Relaxed structures: HgBa2CuO4

In HgBa2CuO4, one Cu atom in 4 was replaced by Ag or Au. All runs used one cell of 32 atoms, in which the atoms and the lattice relaxed.

Ag substituting for Cu in HgBa2CuO4 (P4/mmm), 1 in 4, relaxed in r2SCAN (VASP):
{"group": "I4/mmm", "cell": {"a": 7.898, "c": 19.2}, "sites": [["Ag", "2a", 0, 0, 0], ["Ba", "16m", 0.2481, 0.2481, 0.4023], ["Cu", "2b", 0, 0, 0.5], ["Cu", "4c", 0, 0.5, 0], ["Hg", "4d", 0, 0.5, 0.25], ["Hg", "4e", 0, 0, 0.2499], ["O", "4e", 0, 0, 0.1459], ["O", "4e", 0, 0, 0.3542], ["O", "8g", 0, 0.5, 0.146], ["O", "8i", 0, 0.265, 0], ["O", "8j", 0, 0.2493, 0.5]]}

Ag substituting for Cu in HgBa2CuO4 (P4/mmm), 1 in 4, relaxed in PBEsol (VASP):
{"group": "I4/mmm", "cell": {"a": 7.833, "c": 18.993}, "sites": [["Ag", "2a", 0, 0, 0], ["Ba", "16m", 0.248, 0.248, 0.4021], ["Cu", "2b", 0, 0, 0.5], ["Cu", "4c", 0, 0.5, 0], ["Hg", "4d", 0, 0.5, 0.25], ["Hg", "4e", 0, 0, 0.25], ["O", "4e", 0, 0, 0.1451], ["O", "4e", 0, 0, 0.3551], ["O", "8g", 0, 0.5, 0.1451], ["O", "8i", 0, 0.2633, 0], ["O", "8j", 0, 0.2489, 0.5]]}

Au substituting for Cu in HgBa2CuO4 (P4/mmm), 1 in 4, relaxed in r2SCAN (VASP):
{"group": "I4/mmm", "cell": {"a": 7.892, "c": 19.322}, "sites": [["Au", "2a", 0, 0, 0], ["Ba", "16m", 0.247, 0.247, 0.4022], ["Cu", "2b", 0, 0, 0.5], ["Cu", "4c", 0, 0.5, 0], ["Hg", "4d", 0, 0.5, 0.25], ["Hg", "4e", 0, 0, 0.2521], ["O", "4e", 0, 0, 0.1491], ["O", "4e", 0, 0, 0.3558], ["O", "8g", 0, 0.5, 0.1464], ["O", "8i", 0, 0.2585, 0], ["O", "8j", 0, 0.2476, 0.5]]}

Au substituting for Cu in HgBa2CuO4 (P4/mmm), 1 in 4, relaxed in PBEsol (VASP):
{"group": "I4/mmm", "cell": {"a": 7.831, "c": 19.099}, "sites": [["Au", "2a", 0, 0, 0], ["Ba", "16m", 0.2469, 0.2469, 0.402], ["Cu", "2b", 0, 0, 0.5], ["Cu", "4c", 0, 0.5, 0], ["Hg", "4d", 0, 0.5, 0.25], ["Hg", "4e", 0, 0, 0.252], ["O", "4e", 0, 0, 0.1481], ["O", "4e", 0, 0, 0.3567], ["O", "8g", 0, 0.5, 0.1455], ["O", "8i", 0, 0.2582, 0], ["O", "8j", 0, 0.2478, 0.5]]}
